Crystal record: TiNbRu4NiAl3 (Amm2)

TiNbRu4NiAl3 was derived from Ti2Ru4IrAl3 (Amm2; itself made from RuAl by substitution) by replacing 50% of the Ti by Nb in an ordered pattern, then replacing Ir by Ni.

How was it computed?
Structure relaxed by PBEsol in the program VASP. Relaxed separately: the machine-learned potential PET-OMat-S.

Computing times, on virtual CPUs of a shared server
Method | k-points | One run
PBEsol (VASP) | 10×7×7 | 3.2 min on 4 CPUs
PET-OMat-S | n/a | under 1 s on 1 CPU
One run is the wall time to compute the 10-atom cell from scratch, at fixed geometry with those k-points, plus any analysis of its bands, orbitals and charges, which differs between methods.

The density of states is a broadened average over interpolated bands, and can be 20% or more from the value at the Fermi level itself. The properties listed below are for a state with no moment on Ni.

What does the calculation predict?
Method | Formation energy (eV/atom) | Volume per atom (Å³) | Bulk modulus (GPa) | Density of states at E_F (states/eV per atom)
PBEsol | −0.601 | 13.68 | n/a | 0.42
PET-OMat-S | −0.600 | 14.12 | 195 | n/a

It has no band gap in PBEsol.

What is known of its stability?
At 0 K, PET-OMat-S finds no imaginary vibration in a supercell of 80 atoms.

Where are the atoms?
The crystal is orthorhombic (Amm2). Its primitive cell in POSCAR format:
TiNbRu4NiAl3
1.0
0 0 3.0821
0.8405 -4.1555 0
9.8378 4.1526 0
Al Nb Ti Ru Ni
3 1 1 4 1
Direct
0 0.9992 0.9985
0 0.4009 0.8018
0 0.8045 0.6091
0 0.2028 0.4055
0 0.5929 0.1858
0.5 0.9026 0.8051
0.5 0.2995 0.599
0.5 0.6955 0.391
0.5 0.5021 0.0041
0.5 0.1 0.2001